Zr3TeS2 (R32)

Zr3TeS2 was modelled from ZrTe (P-6m2) by replacing 66.7% of the Te by S in an ordered pattern.

We optimised the atoms and lattice with plane-wave PBE, keeping the symmetry. For comparison we relaxed it with the machine-learned potential PET-MAD-S 1.6 and r2SCAN.

Computing times, on virtual CPUs of a shared Intel Xeon (Granite Rapids) server
Method | k-points | One run
PBE | 7×7×7 | 49 s on 1 CPU
r2SCAN | 7×7×7 | 47 s on 1 CPU
HSE06 | 4×4×4 | 1.7 min on 2 CPUs
PET-MAD-S 1.6 | n/a | under 1 s on 1 CPU
One run is the wall time to compute the 6-atom cell from scratch, at fixed geometry with those k-points, plus any analysis of its bands, orbitals and charges, which differs between methods.

The formation energy's elemental references include the S8 molecule.

Property | Method and value
Formation energy (eV/atom) | PBE gives −1.285, PET-MAD-S 1.6 gives −1.503, r2SCAN gives −1.473
Volume per atom (Å³) | PBE gives 20.17, PET-MAD-S 1.6 gives 20.18, r2SCAN gives 20.18
Bulk modulus (GPa) | PBE gives 116, PET-MAD-S 1.6 gives 119, r2SCAN gives 122
Shear modulus (GPa) | PBE gives 67, PET-MAD-S 1.6 gives 77, r2SCAN gives 71

It has no band gap in PBE.

At 0 K, PBE finds no imaginary vibration at the zone centre. Its PBE energy of mixing from ZrTe and ZrS in the P-6m2 structure is +130 meV/atom.

data_Zr3TeS2
_symmetry_space_group_name_H-M 'R32'
_symmetry_Int_Tables_number 155
_cell_length_a 6.22
_cell_length_b 6.22
_cell_length_c 10.837
_cell_angle_alpha 90
_cell_angle_beta 90
_cell_angle_gamma 120
loop_
_atom_site_label
_atom_site_fract_x
_atom_site_fract_y
_atom_site_fract_z
Zr1 0 0.6866 0
S1 0 0 0.17
Te1 0 0 0.5

Zr has 4 S at 2.68 to 2.78 and 2 Te at 2.80 Å.